Crystal record: Mo4Cu3Pt (Fmm2)

This crystal was modelled from Mo4Ir3Pt (Fmm2; itself made from MoIr by substitution) by replacing Ir by Cu.

How was it computed?
The geometry is from r2SCAN (our DFT code, 500 eV cutoff) under symmetry constraints. Single-point runs followed with the hybrid HSE06 (our DFT code) and LDA (GPAW). Values from the machine-learned potential SevenNet-l3i5 follow a separate relaxation.

Computing times, on virtual CPUs of a shared AMD EPYC server
Method | k-points | One run
r2SCAN (our DFT code) | 8×8×8 | 99 s on 1 CPU
LDA (GPAW) | 8×8×8 | not given
v2-sregTM (VASP) | 8×8×8 | not given
LAK (VASP) | 8×8×8 | not given
HSE06 (our DFT code) | 7×7×7 | 2 min on 8 CPUs
SevenNet-l3i5 | n/a | under 1 s on 1 CPU
One run is the wall time to compute the 8-atom cell from scratch, at fixed geometry with those k-points, plus any analysis of its bands, orbitals and charges, which differs between methods.

A machine-learned potential finds that this structure, once disturbed, distorts and gains at least 40 meV per atom. HSE06 tends to make a metal's bands too wide and its moments too large, so a GGA is often nearer to measurement. The density of states is a broadened average over interpolated bands, and can be 20% or more from the value at the Fermi level itself.

Where are the atoms?
data_Mo4Cu3Pt
_symmetry_space_group_name_H-M 'Fmm2'
_symmetry_Int_Tables_number 42
_cell_length_a 5.279
_cell_length_b 8.793
_cell_length_c 9.679
_cell_angle_alpha 90
_cell_angle_beta 90
_cell_angle_gamma 90
loop_
_atom_site_label
_atom_site_fract_x
_atom_site_fract_y
_atom_site_fract_z
Mo1 0.2494 0 0.2034
Mo2 0.25 0.25 0.0495
Cu1 0 0.2469 0.3006
Cu2 0 0 0.4488
Pt1 0 0 0.9443

What does the calculation predict?
Method | Formation energy (eV/atom) | Volume per atom (Å³) | Density of states at E_F (states/eV per atom)
r2SCAN | 0.095 | 14.04 | 0.64
HSE06 | n/a | n/a | 0.50
SevenNet-l3i5 | 0.095 | 14.24 | n/a
LDA | n/a | n/a | 0.71

It has no band gap in r2SCAN, and the states at the Fermi level are mainly Mo d. It has none in HSE06 either.

What is known of its stability?
At 0 K, PBEsol in our DFT code finds a vibration that is very soft or unstable. In r2SCAN it is unstable against its elements.